Relaxed structures: Li4Sb3Br3

In Li4Sb3Br3, every Li atom was replaced by Na, Rb or Cs. Each began in the structure of Li4Sb3Br3, and the atoms and the lattice relaxed within its symmetry.

Na4Sb3Br3 (Cm), unstable to distortion according to a learned potential, relaxed in PBEsol (Quantum ESPRESSO):
{"group": "Cm", "cell": {"a": 6.977, "b": 7.43, "c": 13.146, "beta": 101.94}, "sites": [["Br", "2a", 0.0749, 0, 0.3155], ["Br", "4b", 0.1912, 0.2606, 0.5931], ["Na", "2a", 0.2291, 0.5, 0.1714], ["Na", "2a", 0.2632, 0.5, 0.7746], ["Na", "2a", 0.3905, 0, 0.4975], ["Na", "2a", 0.4185, 0.5, 0.501], ["Sb", "2a", 0.2856, 0, 0.8209], ["Sb", "4b", 0.3686, 0.1971, 0.0072]]}

Rb4Sb3Br3 (Cm), unstable to distortion according to a learned potential, relaxed in PBEsol (Quantum ESPRESSO):
{"group": "Cm", "cell": {"a": 7.797, "b": 8.342, "c": 14.623, "beta": 101.3}, "sites": [["Br", "2a", 0.0893, 0, 0.3145], ["Br", "4b", 0.2031, 0.2544, 0.6123], ["Rb", "2a", 0.2502, 0.5, 0.1489], ["Rb", "2a", 0.2616, 0.5, 0.7955], ["Rb", "2a", 0.406, 0, 0.5018], ["Rb", "2a", 0.4202, 0.5, 0.5053], ["Sb", "2a", 0.2723, 0, 0.818], ["Sb", "4b", 0.3378, 0.1701, 0.9864]]}
